Crystal record: CsCa2O6I (R3)

CsCa2O6I was modelled from CsSr2O6I (R3) by replacing Sr by Ca.

Structure relaxed by r2SCAN in the program VASP. Also run on that structure: the hybrid HSE06 (Quantum ESPRESSO). Relaxed separately: PBEsol (VASP) and the machine-learned potential SevenNet-0.

Computing times, on virtual CPUs of a shared Intel Xeon server
Method | k-points | One run
r2SCAN (VASP) | 5×5×5 | not given
PBEsol (VASP) | 5×5×5 | not given
HSE06 (Quantum ESPRESSO) | 3×3×3 | 13 min on 12 CPUs
HSEsol (VASP) | 3×3×3 | not given
SevenNet-0 | n/a | under 1 s on 1 CPU
One run is the wall time to compute the 10-atom cell from scratch, at fixed geometry with those k-points, plus any analysis of its bands, orbitals and charges, which differs between methods.

Spin-orbit coupling is left out of the properties listed below, though the crystal holds I. The formation energy's elemental references include the I2 molecule.

Property | r2SCAN | HSE06 | PBEsol | SevenNet-0
Band gap (eV) | 3.25 | 4.27 | 2.49 | n/a
Formation energy (eV/atom) | −1.922 | n/a | −1.845 | −1.747
Volume per atom (Å³) | 16.15 | n/a | 15.96 | 16.53
Mean static permittivity | n/a | n/a | 9.7 | n/a
Bulk modulus (GPa) | 74 | n/a | 72 | 67
Harmonic-mean electron mass (m_e) | 0.705 | n/a | 0.704 | n/a

In r2SCAN the gap is nearly direct; the valence edge is mainly O p; the conduction edge is mainly O p and I s. HLE16 in the program VASP disagrees on the harmonic-mean electron mass, giving 1.818 m_e.

At 0 K, PBEsol finds no imaginary vibration at the zone centre.

data_CsCa2O6I
_symmetry_space_group_name_H-M 'R3'
_symmetry_Int_Tables_number 146
_cell_length_a 5.892
_cell_length_b 5.892
_cell_length_c 16.117
_cell_angle_alpha 90
_cell_angle_beta 90
_cell_angle_gamma 120
loop_
_atom_site_label
_atom_site_fract_x
_atom_site_fract_y
_atom_site_fract_z
O1 0.0446 0.4207 0.1486
O2 0.2453 0.3835 0.2852
Ca1 0 0 0.2176
Ca2 0 0 0.7424
I1 0 0 0.5453
Cs1 0 0 0.0048

Cs has 3 O at 2.78 Å; Ca has 6 O at 2.26 to 2.61 Å; I has 6 O at 1.89 Å.